Relaxed structures: ZrPt2Si2

In ZrPt2Si2, a fraction x of the Pt atoms was replaced by Pd. Every composition used one cell of 10 atoms with 4 of these sites, and the atoms and the lattice relaxed.

ZrPt2Si2 (Fmmm), relaxed in r2SCAN (VASP) (doubtful: the cells may differ in a second way, such as a distortion that only some of them made, so their differences needn't come from the stated change):
{"group": "Fmmm", "cell": {"a": 5.522, "b": 5.807, "c": 10.039}, "sites": [["Pt", "8f", 0.25, 0.25, 0.25], ["Si", "8i", 0, 0, 0.3874], ["Zr", "4a", 0, 0, 0]]}

ZrPt2Si2 (Fmmm), relaxed in PBEsol (VASP) (doubtful: the cells may differ in a second way, such as a distortion that only some of them made, so their differences needn't come from the stated change):
{"group": "Fmmm", "cell": {"a": 5.515, "b": 5.671, "c": 10.123}, "sites": [["Pt", "8f", 0.25, 0.25, 0.25], ["Si", "8i", 0, 0, 0.3887], ["Zr", "4a", 0, 0, 0]]}

Zr2PdPt3Si4 (C222), relaxed in PBEsol (VASP):
{"group": "C222", "cell": {"a": 5.567, "b": 10.173, "c": 5.557}, "sites": [["Pd", "2c", 0, 0.5, 0.5], ["Pt", "2a", 0, 0, 0], ["Pt", "2b", 0, 0.5, 0], ["Pt", "2d", 0, 0, 0.5], ["Si", "8l", 0.2479, 0.361, 0.2518], ["Zr", "4k", 0.25, 0.25, 0.75]]}

ZrPdPtSi2 (I-4m2), relaxed in PBEsol (VASP):
{"group": "I-4m2", "cell": {"a": 3.936, "c": 10.129}, "sites": [["Pd", "2c", 0, 0.5, 0.25], ["Pt", "2d", 0, 0.5, 0.75], ["Si", "4e", 0, 0, 0.3882], ["Zr", "2a", 0, 0, 0]]}

Zr2Pd3PtSi4 (C222), relaxed in PBEsol (VASP):
{"group": "C222", "cell": {"a": 5.543, "b": 10.17, "c": 5.541}, "sites": [["Pd", "2a", 0, 0, 0], ["Pd", "2b", 0, 0.5, 0], ["Pd", "2c", 0, 0.5, 0.5], ["Pt", "2d", 0, 0, 0.5], ["Si", "8l", 0.2487, 0.3615, 0.249], ["Zr", "4k", 0.25, 0.25, 0.7496]]}

ZrPd2Si2 (I4/mmm), relaxed in r2SCAN (VASP):
{"group": "I4/mmm", "cell": {"a": 3.937, "c": 10.213}, "sites": [["Pd", "4d", 0, 0.5, 0.25], ["Si", "4e", 0, 0, 0.3885], ["Zr", "2a", 0, 0, 0]]}
